Relaxed structures: YAg

In YAg, a fraction x of the Ag atoms was replaced by Au. Every composition used one cell of 4 atoms with 2 of these sites, and the atoms and the lattice relaxed.

Y2AgAu (Fm-3m), relaxed in PBEsol (Quantum ESPRESSO):
{"group": "Fm-3m", "cell": {"a": 7.124}, "sites": [["Ag", "4b", 0, 0, 0.5], ["Au", "4a", 0, 0, 0], ["Y", "8c", 0.25, 0.25, 0.25]]}

Y2AgAu (Fm-3m), relaxed in LDA (GPAW):
{"group": "Fm-3m", "cell": {"a": 7.044}, "sites": [["Ag", "4b", 0, 0, 0.5], ["Au", "4a", 0, 0, 0], ["Y", "8c", 0.25, 0.25, 0.25]]}

YAu (Pm-3m), relaxed in LDA (GPAW):
{"group": "Pm-3m", "cell": {"a": 3.514}, "sites": [["Au", "1a", 0, 0, 0], ["Y", "1b", 0.5, 0.5, 0.5]]}
